Relaxed structures: BaFCl

Hydrostatic pressure was applied to BaFCl. The atoms and the lattice relaxed at each pressure.

BaFCl (P4/nmm), relaxed in r2SCAN+D4 (VASP):
{"group": "P4/nmm", "origin": 2, "cell": {"a": 4.387, "c": 7.211}, "sites": [["Ba", "2c", 0.25, 0.25, 0.7954], ["Cl", "2c", 0.25, 0.25, 0.3508], ["F", "2a", 0.25, 0.75, 0]]}

BaFCl (P4/nmm), at 1.5 GPa, relaxed in r2SCAN (VASP):
{"group": "P4/nmm", "origin": 2, "cell": {"a": 4.357, "c": 7.159}, "sites": [["Ba", "2c", 0.25, 0.25, 0.7942], ["Cl", "2c", 0.25, 0.25, 0.3509], ["F", "2a", 0.25, 0.75, 0]]}

BaFCl (P4/nmm), at 1.5 GPa, relaxed in PBEsol (VASP):
{"group": "P4/nmm", "origin": 2, "cell": {"a": 4.298, "c": 7.092}, "sites": [["Ba", "2c", 0.25, 0.25, 0.7928], ["Cl", "2c", 0.25, 0.25, 0.3526], ["F", "2a", 0.25, 0.75, 0]]}

BaFCl (P4/nmm), at 1.5 GPa, relaxed in PBE (Quantum ESPRESSO):
{"group": "P4/nmm", "origin": 2, "cell": {"a": 4.393, "c": 7.266}, "sites": [["Ba", "2c", 0.25, 0.25, 0.7933], ["Cl", "2c", 0.25, 0.25, 0.3537], ["F", "2a", 0.25, 0.75, 0]]}

BaFCl (P4/nmm), at 1.5 GPa, relaxed in r2SCAN+D4 (VASP):
{"group": "P4/nmm", "origin": 2, "cell": {"a": 4.345, "c": 7.142}, "sites": [["Ba", "2c", 0.25, 0.25, 0.7938], ["Cl", "2c", 0.25, 0.25, 0.3511], ["F", "2a", 0.25, 0.75, 0]]}

BaFCl (P4/nmm), at 3 GPa, relaxed in r2SCAN (VASP) (doubtful):
{"group": "P4/nmm", "origin": 2, "cell": {"a": 4.318, "c": 7.101}, "sites": [["Ba", "2c", 0.25, 0.25, 0.7928], ["Cl", "2c", 0.25, 0.25, 0.3512], ["F", "2a", 0.25, 0.75, 0]]}

BaFCl (P4/nmm), at 3 GPa, relaxed in PBEsol (VASP):
{"group": "P4/nmm", "origin": 2, "cell": {"a": 4.261, "c": 7.036}, "sites": [["Ba", "2c", 0.25, 0.25, 0.7915], ["Cl", "2c", 0.25, 0.25, 0.3527], ["F", "2a", 0.25, 0.75, 0]]}

BaFCl (P4/nmm), at 3 GPa, relaxed in PBE (Quantum ESPRESSO):
{"group": "P4/nmm", "origin": 2, "cell": {"a": 4.349, "c": 7.201}, "sites": [["Ba", "2c", 0.25, 0.25, 0.7918], ["Cl", "2c", 0.25, 0.25, 0.3539], ["F", "2a", 0.25, 0.75, 0]]}

BaFCl (P4/nmm), at 3 GPa, relaxed in r2SCAN+D4 (VASP):
{"group": "P4/nmm", "origin": 2, "cell": {"a": 4.307, "c": 7.084}, "sites": [["Ba", "2c", 0.25, 0.25, 0.7925], ["Cl", "2c", 0.25, 0.25, 0.3513], ["F", "2a", 0.25, 0.75, 0]]}

BaFCl (P4/nmm), at 4.5 GPa, relaxed in r2SCAN (VASP) (doubtful):
{"group": "P4/nmm", "origin": 2, "cell": {"a": 4.284, "c": 7.049}, "sites": [["Ba", "2c", 0.25, 0.25, 0.7916], ["Cl", "2c", 0.25, 0.25, 0.3513], ["F", "2a", 0.25, 0.75, 0]]}

BaFCl (P4/nmm), at 4.5 GPa, relaxed in PBEsol (VASP):
{"group": "P4/nmm", "origin": 2, "cell": {"a": 4.228, "c": 6.986}, "sites": [["Ba", "2c", 0.25, 0.25, 0.7903], ["Cl", "2c", 0.25, 0.25, 0.3528], ["F", "2a", 0.25, 0.75, 0]]}

BaFCl (P4/nmm), at 4.5 GPa, relaxed in PBE (Quantum ESPRESSO):
{"group": "P4/nmm", "origin": 2, "cell": {"a": 4.311, "c": 7.144}, "sites": [["Ba", "2c", 0.25, 0.25, 0.7905], ["Cl", "2c", 0.25, 0.25, 0.3539], ["F", "2a", 0.25, 0.75, 0]]}

BaFCl (P4/nmm), at 4.5 GPa, relaxed in r2SCAN+D4 (VASP):
{"group": "P4/nmm", "origin": 2, "cell": {"a": 4.274, "c": 7.034}, "sites": [["Ba", "2c", 0.25, 0.25, 0.7913], ["Cl", "2c", 0.25, 0.25, 0.3514], ["F", "2a", 0.25, 0.75, 0]]}
